Triclinic Pb4BiSbBr2 from first principles

Pb4BiSbBr2 was built from Pb4AsSbBr2 (P2/m) by replacing As by Bi, then rearranging the Br and Sb atoms into a pattern of space group P-1.

Method
VASP relaxed the cell in r2SCAN, with PBE PAW potentials (Br, Sb, Pb_d, Bi_d), a 450 eV cutoff, Gaussian smearing of 0.1 eV. A copy was also relaxed with PBEsol (VASP) and the machine-learned potential SevenNet-l3i5.

Computing times, on virtual CPUs of a shared Intel Xeon server
Method | k-points | One run
r2SCAN (VASP) | 5×5×5 | not given
r2SCAN (GPAW) | 5×5×5 | 27 min on 8 CPUs
PBEsol (VASP) | 5×5×5 | not given
TASK (VASP) | 5×5×5 | not given
LAK (VASP) | 5×5×5 | not given
HSE06 (VASP) | 3×3×3 | not given
SevenNet-l3i5 | n/a | under 1 s on 1 CPU
One run is the wall time to compute the 16-atom cell from scratch, at fixed geometry with those k-points, plus any analysis of its bands, orbitals and charges, which differs between methods.

A machine-learned potential finds that this structure, once disturbed, distorts and gains at least 17 meV per atom. The formation energy's elemental references include the Br2 molecule. The density of states is a broadened average over interpolated bands, and can be 20% or more from the value at the Fermi level itself.

Properties
Method | Formation energy (eV/atom) | Volume per atom (Å³) | Bulk modulus (GPa) | Density of states within 0.4 eV of E_F (states/eV per atom)
r2SCAN | −0.400 | 34.23 | n/a | 0.23
PBEsol | −0.302 | 32.71 | n/a | 0.28
SevenNet-l3i5 | −0.330 | 34.82 | 27 | n/a

It has no band gap in r2SCAN.

Stability
At 0 K, SevenNet-l3i5 finds a vibration that is very soft or unstable. In r2SCAN another ordering, of space group P2/m, lies 70 meV/atom lower.

Structure
data_Pb4BiSbBr2
_symmetry_space_group_name_H-M 'P-1'
_symmetry_Int_Tables_number 2
_cell_length_a 9.14
_cell_length_b 9.165
_cell_length_c 9.171
_cell_angle_alpha 60.04
_cell_angle_beta 60.53
_cell_angle_gamma 60.54
loop_
_atom_site_label
_atom_site_fract_x
_atom_site_fract_y
_atom_site_fract_z
Bi1 0.5 0 0.5
Bi2 0 0.5 0.5
Br1 0 0.5 0
Sb1 0.5 0 0
Br2 0 0 0.5
Br3 0.5 0.5 0.5
Br4 0 0 0
Sb2 0.5 0.5 0
Pb1 0.2613 0.2509 0.2452
Pb2 0.2588 0.2411 0.7455
Pb3 0.7291 0.2539 0.2462
Pb4 0.2622 0.742 0.2378